Computed properties of Na8Se3S (Pm-3m)

Na8Se3S was built from Cu2S (Fm-3m) by replacing Cu by Na, then replacing 75% of the S by Se in an ordered pattern.

Method
The geometry is from PBEsol (VASP, 370 eV cutoff) under symmetry constraints. Single-point runs followed with the hybrid HSE06@PBE (GPAW), r2SCAN (GPAW) and all-electron WC (FLEUR).

Computing times, on virtual CPUs of a shared server
Method | k-points | One run
PBEsol (VASP) | 4×4×4 | not given
WC (FLEUR) | 4×4×4 | not given
r2SCAN (GPAW) | 4×4×4 | 2 min on 2 CPUs
HSE06@PBE (GPAW) | 2×2×2 | 74 s on 2 CPUs
One run is the wall time to compute the 12-atom cell from scratch, at fixed geometry with those k-points, plus any analysis of its bands, orbitals and charges, which differs between methods.

The formation energy's elemental references include the S8 molecule.

Properties
Property | Method and value
Band gap (eV) | PBEsol gives 2.08, HSE06@PBE gives 3.06, r2SCAN gives 2.76, WC gives 2.09
Formation energy (eV/atom) | PBEsol gives −1.043
Volume per atom (Å³) | PBEsol gives 25.00
Mean static permittivity | PBEsol gives 7.1
Bulk modulus (GPa) | PBEsol gives 27
Harmonic-mean electron mass (m_e) | PBEsol gives 0.238, r2SCAN gives 0.275, WC gives 0.240
Harmonic-mean hole mass (m_e) | r2SCAN gives 0.92, WC gives 0.78
Mean electronic permittivity | PBEsol gives 3.87
Shear modulus (GPa) | PBEsol gives 16
Debye temperature from elasticity (K) | PBEsol gives 286

In PBEsol the gap is direct in this ordered cell; the valence edge is mainly Se p; the conduction edge is mainly Na s and Se s.

Stability
At 0 K, PBEsol finds no imaginary vibration at the zone centre.

Structure
data_Na8Se3S
_symmetry_space_group_name_H-M 'Pm-3m'
_symmetry_Int_Tables_number 221
_cell_length_a 6.694
_cell_length_b 6.694
_cell_length_c 6.694
_cell_angle_alpha 90
_cell_angle_beta 90
_cell_angle_gamma 90
loop_
_atom_site_label
_atom_site_fract_x
_atom_site_fract_y
_atom_site_fract_z
Se1 0 0 0.5
S1 0.5 0.5 0.5
Na1 0.2538 0.2538 0.2538